Relaxed structures: ScInGa2O6

In ScInGa2O6, one Ga atom in 6 was replaced by Ge or Pb. All runs used one cell of 30 atoms, in which the atoms and the lattice relaxed.

Pb substituting for Ga in ScInGa2O6 (P-3m1), 1 in 6, relaxed in PBEsol:
{"group": "P31m", "cell": {"a": 5.819, "c": 12.081}, "sites": [["Ga", "2b", "1/3", "2/3", 0.7617], ["Ga", "3c", 0, 0.667, 0.2459], ["In", "3c", 0, 0.3404, 0.4944], ["O", "1a", 0, 0, 0.5714], ["O", "1a", 0, 0, 0.9355], ["O", "2b", "1/3", "2/3", 0.5817], ["O", "2b", "1/3", "2/3", 0.9265], ["O", "3c", 0, 0.3335, 0.2371], ["O", "3c", 0, 0.3762, 0.752], ["O", "3c", 0, 0.666, 0.0853], ["O", "3c", 0, 0.668, 0.4051], ["Pb", "1a", 0, 0, 0.7544], ["Sc", "3c", 0, 0.3382, 0.0131]]}
